Relaxed structures: Y3RhIn2Al3

In Y3RhIn2Al3, one Al atom in 9 was replaced by Si or Fe. All runs used one cell of 27 atoms, in which the atoms and the lattice relaxed.

Y3RhIn2Al3 (P31m), relaxed in r2SCAN (our DFT code):
{"group": "P31m", "cell": {"a": 7.161, "c": 4.418}, "sites": [["Al", "3c", 0, 0.7788, 0.5], ["In", "2b", "1/3", "2/3", 0.5001], ["Rh", "1a", 0, 0, 0.9997], ["Y", "3c", 0, 0.4001, 0.0001]]}

Y3RhIn2Al3 (P31m), relaxed in PBEsol (our DFT code):
{"group": "P31m", "cell": {"a": 7.105, "c": 4.37}, "sites": [["Al", "3c", 0, 0.7772, 0.5], ["In", "2b", "1/3", "2/3", 0.4999], ["Rh", "1a", 0, 0, 0.0003], ["Y", "3c", 0, 0.4008, 0.9999]]}

Y3RhIn2Al3 (P31m), relaxed in SG4 (VASP):
{"group": "P31m", "cell": {"a": 7.107, "c": 4.374}, "sites": [["Al", "3c", 0, 0.7773, 0.5], ["In", "2b", "1/3", "2/3", 0.4999], ["Rh", "1a", 0, 0, 0.0003], ["Y", "3c", 0, 0.4015, 0.9999]]}

Y3RhIn2Al3 (P31m), relaxed in HSE06 (our DFT code):
{"group": "P31m", "cell": {"a": 7.154, "c": 4.416}, "sites": [["Al", "3c", 0, 0.7783, 0.5], ["In", "2b", "1/3", "2/3", 0.5], ["Rh", "1a", 0, 0, 0.9998], ["Y", "3c", 0, 0.4001, 0]]}

Si substituting for Al in Y3RhIn2Al3 (P31m), 1 in 9, relaxed in r2SCAN (our DFT code):
27
Lattice="-3.5784 6.1979 4.393 -3.5784 -6.1979 4.393 7.1566 0 4.3929" pbc="T T T"
Al 0.782 -1.363 2.184
Al -1.594 0 2.208
Al 0.782 1.363 2.184
Y -1.422 -2.483 4.389
Rh 0.005 0 4.395
Y 2.848 0 4.399
Y -1.422 2.483 4.389
In -0.011 -4.145 6.593
In -3.564 -2.074 6.582
In 3.584 -2.063 6.592
Al 0.793 -1.371 6.604
Al -1.579 0 6.579
Al 0.793 1.371 6.604
In -3.564 2.074 6.582
In 3.584 2.063 6.592
In -0.011 4.145 6.593
Y 2.144 -3.727 8.768
Y -1.433 -2.476 8.808
Y -4.303 0 8.777
Rh -0.035 0 8.83
Y 2.862 0 8.79
Y -1.433 2.476 8.808
Y 2.144 3.727 8.768
Al 0.805 -1.378 10.98
Si -1.531 0 10.983
Al 0.805 1.378 10.98
Rh -0.034 0 13.135

Si substituting for Al in Y3RhIn2Al3 (P31m), 1 in 9, relaxed in PBEsol (our DFT code):
27
Lattice="-3.5481 6.1528 4.3467 -3.5481 -6.1528 4.3467 7.096 0 4.3466" pbc="T T T"
Al 0.783 -1.363 2.16
Al -1.59 0 2.188
Al 0.783 1.363 2.16
Y -1.411 -2.469 4.343
Rh 0.007 0 4.349
Y -1.411 2.469 4.343
Y 2.837 0 4.352
In -0.008 -4.117 6.524
In -3.535 -2.06 6.511
In 3.553 -2.048 6.524
Al 0.792 -1.37 6.535
Al -1.579 0 6.508
Al 0.792 1.37 6.535
In 3.553 2.048 6.524
In -3.535 2.06 6.511
In -0.008 4.117 6.524
Y 2.124 -3.698 8.675
Y -1.424 -2.464 8.714
Y -4.253 0 8.684
Rh -0.044 0 8.737
Y 2.839 0 8.698
Y -1.424 2.464 8.714
Y 2.124 3.698 8.675
Al 0.802 -1.378 10.864
Si -1.536 0 10.866
Al 0.802 1.378 10.864
Rh -0.038 0 12.998

Si substituting for Al in Y3RhIn2Al3 (P31m), 1 in 9, relaxed in SG4 (VASP):
27
Lattice="-3.5468 6.155 4.3508 -3.5468 -6.155 4.3508 7.0934 0 4.3507" pbc="T T T"
Al 0.784 -1.363 2.162
Al -1.589 0 2.19
Al 0.784 1.363 2.162
Y -1.412 -2.474 4.348
Y -1.412 2.474 4.348
Rh 0.008 0 4.353
Y 2.845 0 4.354
In -0.005 -4.118 6.529
In -3.535 -2.06 6.517
In 3.551 -2.048 6.531
Al 0.791 -1.371 6.541
Al -1.579 0 6.514
Al 0.791 1.371 6.541
In 3.551 2.048 6.531
In -3.535 2.06 6.517
In -0.005 4.118 6.529
Y 2.121 -3.695 8.684
Y -1.426 -2.471 8.721
Y -4.244 0 8.693
Rh -0.047 0 8.747
Y 2.842 0 8.706
Y -1.426 2.471 8.721
Y 2.121 3.695 8.684
Al 0.8 -1.378 10.875
Si -1.536 0 10.876
Al 0.8 1.378 10.875
Rh -0.04 0 13.008

Si substituting for Al in Y3RhIn2Al3 (P31m), 1 in 9, relaxed in HSE06 (our DFT code):
27
Lattice="-3.5744 6.1931 4.3884 -3.5744 -6.1931 4.3884 7.1485 0 4.3881" pbc="T T T"
Al 0.784 -1.365 2.182
Al -1.596 0 2.209
Al 0.784 1.365 2.182
Y -1.42 -2.483 4.385
Rh 0.006 0 4.39
Y 2.846 0 4.395
Y -1.42 2.483 4.385
In -0.007 -4.147 6.586
In -3.559 -2.073 6.574
In 3.58 -2.061 6.586
Al 0.795 -1.374 6.597
Al -1.58 0 6.568
Al 0.795 1.374 6.597
In -3.559 2.073 6.574
In 3.58 2.061 6.586
In -0.007 4.147 6.586
Y 2.141 -3.725 8.758
Y -1.432 -2.475 8.799
Y -4.296 0 8.766
Rh -0.037 0 8.824
Y 2.859 0 8.781
Y -1.432 2.475 8.799
Y 2.141 3.725 8.758
Al 0.803 -1.38 10.967
Si -1.543 0 10.97
Al 0.803 1.38 10.967
Rh -0.035 0 13.118

Fe substituting for Al in Y3RhIn2Al3 (P31m), 1 in 9, spin-polarized, relaxed in r2SCAN (our DFT code):
27
Lattice="-3.5683 6.1928 4.4315 -3.5683 -6.1928 4.4315 7.1371 0 4.4319" pbc="T T T"
Al 0.789 -1.377 2.232
Al -1.574 0 2.229
Al 0.789 1.377 2.232
Rh -0.012 0 4.439
Y 2.845 0 4.438
Y -1.43 -2.481 4.452
Y -1.43 2.481 4.452
In 0.039 -4.182 6.644
In 3.579 -2.057 6.646
Al 0.786 -1.369 6.636
Al -1.585 0 6.645
Al 0.786 1.369 6.636
In 3.579 2.057 6.646
In 0.039 4.182 6.644
In -3.599 -2.063 6.65
In -3.599 2.063 6.65
Rh -0.003 0 8.85
Y 2.154 -3.741 8.854
Y -1.416 -2.47 8.851
Rh -7.117 0 8.871
Y -4.294 0 8.861
Y 2.84 0 8.859
Y -1.416 2.47 8.851
Y 2.154 3.741 8.854
Al 0.743 -1.366 11.074
Fe -1.524 0 11.071
Al 0.743 1.366 11.074

Fe substituting for Al in Y3RhIn2Al3 (P31m), 1 in 9, spin-polarized, relaxed in PBEsol (our DFT code):
27
Lattice="-3.53 6.141 4.3881 -3.53 -6.141 4.3881 7.0616 0 4.3894" pbc="T T T"
Rh 0.014 0 0.018
Al 0.792 -1.372 2.216
Al -1.571 0 2.225
Al 0.792 1.372 2.216
Y -1.414 -2.469 4.418
Rh -0.008 0 4.398
Y 2.828 0 4.408
Y -1.414 2.469 4.418
In 0.069 -4.18 6.575
In -3.571 -2.047 6.582
In 3.545 -2.043 6.586
Al 0.784 -1.373 6.571
Al -1.582 0 6.57
Al 0.784 1.373 6.571
In -3.571 2.047 6.582
In 3.545 2.043 6.586
In 0.069 4.18 6.575
Y 2.133 -3.718 8.769
Y -1.397 -2.457 8.753
Y -4.246 0 8.762
Rh -0.016 0 8.756
Y 2.807 0 8.77
Y -1.397 2.457 8.753
Y 2.133 3.718 8.769
Al 0.706 -1.361 10.962
Fe -1.498 0 10.963
Al 0.706 1.361 10.962

Fe substituting for Al in Y3RhIn2Al3 (P31m), 1 in 9, spin-polarized, relaxed in HSE06 (our DFT code):
27
Lattice="-3.5733 6.1886 4.4347 -3.5733 -6.1886 4.4347 7.147 0 4.435" pbc="T T T"
Rh 0.029 0 0.021
Al 0.792 -1.383 2.235
Al -1.575 0 2.216
Al 0.792 1.383 2.235
Y -1.436 -2.473 4.448
Rh -0.017 0 4.439
Y 2.842 0 4.432
Y -1.436 2.473 4.448
In 0.014 -4.144 6.649
In 3.577 -2.058 6.648
Al 0.787 -1.372 6.634
Al 0.787 1.372 6.634
In 3.577 2.058 6.648
In 0.014 4.144 6.649
In -3.596 -2.06 6.66
Al -1.591 0 6.658
In -3.596 2.06 6.66
Rh 0.028 0 8.844
Y 2.154 -3.723 8.867
Y -1.419 -2.466 8.859
Y -4.3 0 8.878
Y 2.857 0 8.868
Y -1.419 2.466 8.859
Y 2.154 3.723 8.867
Al 0.767 -1.363 11.087
Fe -1.549 0 11.082
Al 0.767 1.363 11.087
